Magnetic moments of CsK2NiF5 (P4/mbm)

The starting structure is that of CsRb2PdF5 (P4/mbm), with Pd replaced by Ni, and Rb replaced by K.

VASP relaxed the atoms and the lattice in PBE+U, with PBE PAW potentials (F, K_sv, Ni_pv, Cs_sv), a 520 eV cutoff, Gaussian smearing of 0.05 eV, U = 6.2 eV on Ni d and 3×3×4 k-points along the computed cell's own vectors. r2SCAN was run once at that geometry, with no U, from the same starting spins. The spins are collinear and spin–orbit coupling is left out, so no moment has an orbital part. An atom's moment is the part within a sphere round it, so the atoms' moments needn't add up to the cell's. In a test, such moments on V to Ni lay typically 0.2 to 0.4 μB from measured ordered moments. In a test, a search of spin orders like the one below ended with antiparallel spins for three in four known antiferromagnets, and with parallel ones for seven in eight ferromagnets.

Computing times, on virtual CPUs of a shared server
Method | k-points | Work | Runs | Total CPU time
PBE+U (VASP) | 3×3×4 | 1 cell of 18 atoms, relaxed | 3 | 52 min
r2SCAN (VASP) | 3×3×4 | 1 cell of 18 atoms, fixed geometry | 1 | 6.1 h
A total includes any relaxation, mostly from another method's geometry, and further runs for band edges, spin states, other properties or references, whose cells and meshes can differ.

The PBE+U formation energy is against the pure elements, each relaxed by the same method but with no U on Ni. It includes the fitted corrections of Wang et al. (2021) that the Materials Project uses: −0.462 eV for each F and −2.541 eV for each Ni. In a test on known compounds, such values lay typically 0.05 eV per atom from measured enthalpies, and over 0.18 in one case of ten. It doesn't show whether the crystal is stable against other compounds.

The crystal is tetragonal (P4/mbm). Its 18-atom cell in fractional coordinates:
a, b, c = 7.409, 7.409, 6.285 Å; α, β, γ = 90°, 90°, 90°
F 0.1272 0.6272 0.785
F 0.8728 0.3728 0.785
F 0.3728 0.1272 0.785
F 0.6272 0.8728 0.785
F 0.1272 0.6272 0.215
F 0.6272 0.8728 0.215
F 0.3728 0.1272 0.215
F 0.8728 0.3728 0.215
F 0 0 0.5
F 0.5 0.5 0.5
K 0.1801 0.3199 0.5
K 0.6801 0.1801 0.5
K 0.8199 0.6801 0.5
K 0.3199 0.8199 0.5
Ni 0 0.5 0
Ni 0.5 0 0
Cs 0.5 0.5 0
Cs 0 0 0

Spin moments in μB, in the same order of atoms:
PBE+U: 0.06 0.06 0.06 0.06 0.06 0.06 0.06 0.06 0.00 0.00 0.00 0.00 0.00 0.00 1.78 1.78 0.00 0.00
r2SCAN: 0.04 0.04 0.04 0.04 0.04 0.04 0.04 0.04 0.00 0.00 0.00 0.00 0.00 0.00 1.72 1.72 0.00 0.00

Net spin moment of the 18-atom cell: PBE+U gives 4.00 μB, r2SCAN gives 4.00 μB
Formation energy: PBE+U gives −2.631 eV/atom
Volume: PBE+U gives 19.17 Å³ per atom

In PBE+U the state given has parallel spins, and a gap at the computed k-points. Its spins started with sizes of 3 μB on Ni. The crystal was first relaxed from a start with parallel spins, and one other pattern of signs was then tried at that geometry. The first state is the one given. The other had antiparallel spins that cancel, and lay within 1 meV per atom of Ni of it, above or below. So small a difference leaves the true order open. The relaxation kept the symmetry of the atoms and their starting spins. Any distortions of under 0.02 Å were then averaged out.